Relaxed structures: Ta4GaGeC2

In Ta4GaGeC2, one Ta atom in 16 (site 2 of 2) was replaced by V or Zr. All runs used one cell of 32 atoms, in which the atoms and the lattice relaxed.

Ta4GaGeC2 (P-6m2), relaxed in r2SCAN:
{"group": "P-6m2", "cell": {"a": 3.18, "c": 12.932}, "sites": [["C", "2i", "2/3", "1/3", 0.2545], ["Ga", "1a", 0, 0, 0], ["Ge", "1d", "1/3", "2/3", 0.5], ["Ta", "2g", 0, 0, 0.347], ["Ta", "2h", "1/3", "2/3", 0.163]]}

Ta4GaGeC2 (P-6m2), relaxed in r2SCAN+rVV10:
{"group": "P-6m2", "cell": {"a": 3.171, "c": 12.909}, "sites": [["C", "2i", "2/3", "1/3", 0.2544], ["Ga", "1a", 0, 0, 0], ["Ge", "1d", "1/3", "2/3", 0.5], ["Ta", "2g", 0, 0, 0.3471], ["Ta", "2h", "1/3", "2/3", 0.1627]]}

Ta4GaGeC2 (P-6m2), relaxed in HSE06:
{"group": "P-6m2", "cell": {"a": 3.172, "c": 12.953}, "sites": [["C", "2i", "2/3", "1/3", 0.2549], ["Ga", "1a", 0, 0, 0], ["Ge", "1d", "1/3", "2/3", 0.5], ["Ta", "2g", 0, 0, 0.3467], ["Ta", "2h", "1/3", "2/3", 0.1641]]}

V substituting for Ta (site 2 of 2) in Ta4GaGeC2 (P-6m2), 1 in 16, relaxed in r2SCAN:
{"group": "P3m1", "cell": {"a": 6.338, "c": 12.904}, "sites": [["C", "1c", "2/3", "1/3", 0.2528], ["C", "1c", "2/3", "1/3", 0.7466], ["C", "3d", 0.1654, 0.3308, 0.2512], ["C", "3d", 0.1682, 0.3364, 0.7463], ["Ga", "1b", "1/3", "2/3", 0.0006], ["Ga", "3d", 0.3134, 0.1567, 0.0032], ["Ge", "1a", 0, 0, 0.4996], ["Ge", "3d", 0.5003, 0.0006, 0.499], ["Ta", "1a", 0, 0, 0.8348], ["Ta", "1b", "1/3", "2/3", 0.3458], ["Ta", "1b", "1/3", "2/3", 0.6532], ["Ta", "3d", 0.0003, 0.5001, 0.1612], ["Ta", "3d", 0.3318, 0.1659, 0.3446], ["Ta", "3d", 0.3339, 0.1669, 0.6532], ["Ta", "3d", 0.5004, 0.0008, 0.8397], ["V", "1a", 0, 0, 0.1712]]}

V substituting for Ta (site 2 of 2) in Ta4GaGeC2 (P-6m2), 1 in 16, relaxed in PBEsol:
{"group": "P3m1", "cell": {"a": 6.286, "c": 12.928}, "sites": [["C", "1c", "2/3", "1/3", 0.2524], ["C", "1c", "2/3", "1/3", 0.7471], ["C", "3d", 0.165, 0.3299, 0.2507], ["C", "3d", 0.168, 0.3359, 0.7468], ["Ga", "1b", "1/3", "2/3", 0.0006], ["Ga", "3d", 0.3148, 0.1574, 0.0032], ["Ge", "1a", 0, 0, 0.4996], ["Ge", "3d", 0.5, 0.0001, 0.499], ["Ta", "1a", 0, 0, 0.8354], ["Ta", "1b", "1/3", "2/3", 0.3447], ["Ta", "1b", "1/3", "2/3", 0.654], ["Ta", "3d", 0, 0.5, 0.1611], ["Ta", "3d", 0.3321, 0.1661, 0.3441], ["Ta", "3d", 0.334, 0.167, 0.6538], ["Ta", "3d", 0.5004, 0.0008, 0.8398], ["V", "1a", 0, 0, 0.1707]]}

V substituting for Ta (site 2 of 2) in Ta4GaGeC2 (P-6m2), 1 in 16, relaxed in r2SCAN+rVV10:
{"group": "P3m1", "cell": {"a": 6.32, "c": 12.879}, "sites": [["C", "1c", "2/3", "1/3", 0.2527], ["C", "1c", "2/3", "1/3", 0.7467], ["C", "3d", 0.1654, 0.3307, 0.2511], ["C", "3d", 0.1682, 0.3365, 0.7464], ["Ga", "1b", "1/3", "2/3", 0.0006], ["Ga", "3d", 0.3131, 0.1565, 0.0032], ["Ge", "1a", 0, 0, 0.4996], ["Ge", "3d", 0.5003, 0.0006, 0.499], ["Ta", "1a", 0, 0, 0.8351], ["Ta", "1b", "1/3", "2/3", 0.3459], ["Ta", "1b", "1/3", "2/3", 0.653], ["Ta", "3d", 0.0002, 0.5001, 0.1609], ["Ta", "3d", 0.3319, 0.1659, 0.3448], ["Ta", "3d", 0.3339, 0.1669, 0.6531], ["Ta", "3d", 0.5004, 0.0009, 0.8401], ["V", "1a", 0, 0, 0.1708]]}

V substituting for Ta (site 2 of 2) in Ta4GaGeC2 (P-6m2), 1 in 16, relaxed in HSE06:
{"group": "P3m1", "cell": {"a": 6.324, "c": 12.912}, "sites": [["C", "1c", "2/3", "1/3", 0.2534], ["C", "1c", "2/3", "1/3", 0.7462], ["C", "3d", 0.1655, 0.3311, 0.2515], ["C", "3d", 0.1681, 0.3362, 0.7459], ["Ga", "1b", "1/3", "2/3", 0.0006], ["Ga", "3d", 0.3136, 0.1568, 0.0032], ["Ge", "1a", 0, 0, 0.4997], ["Ge", "3d", 0.5004, 0.0008, 0.499], ["Ta", "1a", 0, 0, 0.8342], ["Ta", "1b", "1/3", "2/3", 0.3453], ["Ta", "1b", "1/3", "2/3", 0.6534], ["Ta", "3d", 0.0001, 0.5001, 0.1621], ["Ta", "3d", 0.3315, 0.1658, 0.3443], ["Ta", "3d", 0.3337, 0.1669, 0.6535], ["Ta", "3d", 0.5003, 0.0006, 0.8385], ["V", "1a", 0, 0, 0.1732]]}

Zr substituting for Ta (site 2 of 2) in Ta4GaGeC2 (P-6m2), 1 in 16, relaxed in r2SCAN:
{"group": "P3m1", "cell": {"a": 6.377, "c": 12.991}, "sites": [["C", "1c", "2/3", "1/3", 0.2557], ["C", "1c", "2/3", "1/3", 0.7441], ["C", "3d", 0.1656, 0.3312, 0.7447], ["C", "3d", 0.1681, 0.3363, 0.2572], ["Ga", "1b", "1/3", "2/3", 0.0004], ["Ga", "3d", 0.3514, 0.1757, 0.9975], ["Ge", "1a", 0, 0, 0.5003], ["Ge", "3d", 0.5008, 0.0016, 0.5009], ["Ta", "1a", 0, 0, 0.8391], ["Ta", "1b", "1/3", "2/3", 0.3503], ["Ta", "1b", "1/3", "2/3", 0.6518], ["Ta", "3d", 0.0008, 0.5004, 0.8341], ["Ta", "3d", 0.0014, 0.5007, 0.1653], ["Ta", "3d", 0.3326, 0.1663, 0.6527], ["Ta", "3d", 0.3329, 0.1664, 0.3483], ["Zr", "1a", 0, 0, 0.1559]]}

Zr substituting for Ta (site 2 of 2) in Ta4GaGeC2 (P-6m2), 1 in 16, relaxed in PBEsol:
{"group": "P3m1", "cell": {"a": 6.323, "c": 13.011}, "sites": [["C", "1c", "2/3", "1/3", 0.2551], ["C", "1c", "2/3", "1/3", 0.7447], ["C", "3d", 0.1658, 0.3316, 0.7452], ["C", "3d", 0.1681, 0.3362, 0.2565], ["Ga", "1b", "1/3", "2/3", 0.0003], ["Ga", "3d", 0.3491, 0.1745, 0.9978], ["Ge", "1a", 0, 0, 0.5003], ["Ge", "3d", 0.5008, 0.0016, 0.5008], ["Ta", "1a", 0, 0, 0.8388], ["Ta", "1b", "1/3", "2/3", 0.3495], ["Ta", "1b", "1/3", "2/3", 0.6526], ["Ta", "3d", 0.0007, 0.5004, 0.8346], ["Ta", "3d", 0.0013, 0.5007, 0.1649], ["Ta", "3d", 0.3326, 0.1663, 0.6534], ["Ta", "3d", 0.3329, 0.1664, 0.3475], ["Zr", "1a", 0, 0, 0.1565]]}

Zr substituting for Ta (site 2 of 2) in Ta4GaGeC2 (P-6m2), 1 in 16, relaxed in r2SCAN+rVV10:
{"group": "P3m1", "cell": {"a": 6.359, "c": 12.963}, "sites": [["C", "1c", "2/3", "1/3", 0.2556], ["C", "1c", "2/3", "1/3", 0.7442], ["C", "3d", 0.1656, 0.3311, 0.7448], ["C", "3d", 0.1681, 0.3362, 0.2571], ["Ga", "1b", "1/3", "2/3", 0.0004], ["Ga", "3d", 0.3513, 0.1756, 0.9976], ["Ge", "1a", 0, 0, 0.5003], ["Ge", "3d", 0.5008, 0.0016, 0.5009], ["Ta", "1a", 0, 0, 0.8395], ["Ta", "1b", "1/3", "2/3", 0.3504], ["Ta", "1b", "1/3", "2/3", 0.6517], ["Ta", "3d", 0.0008, 0.5004, 0.8345], ["Ta", "3d", 0.0014, 0.5007, 0.165], ["Ta", "3d", 0.3326, 0.1663, 0.6526], ["Ta", "3d", 0.3329, 0.1665, 0.3485], ["Zr", "1a", 0, 0, 0.1556]]}

Zr substituting for Ta (site 2 of 2) in Ta4GaGeC2 (P-6m2), 1 in 16, relaxed in HSE06:
{"group": "P3m1", "cell": {"a": 6.359, "c": 13.007}, "sites": [["C", "1c", "2/3", "1/3", 0.2561], ["C", "1c", "2/3", "1/3", 0.7437], ["C", "3d", 0.1657, 0.3315, 0.7441], ["C", "3d", 0.1679, 0.3358, 0.2575], ["Ga", "1b", "1/3", "2/3", 0.0004], ["Ga", "3d", 0.3488, 0.1744, 0.9977], ["Ge", "1a", 0, 0, 0.5003], ["Ge", "3d", 0.5007, 0.0014, 0.5009], ["Ta", "1a", 0, 0, 0.8376], ["Ta", "1b", "1/3", "2/3", 0.35], ["Ta", "1b", "1/3", "2/3", 0.652], ["Ta", "3d", 0.0006, 0.5003, 0.8333], ["Ta", "3d", 0.0013, 0.5007, 0.1663], ["Ta", "3d", 0.3327, 0.1664, 0.6529], ["Ta", "3d", 0.333, 0.1665, 0.3481], ["Zr", "1a", 0, 0, 0.1577]]}
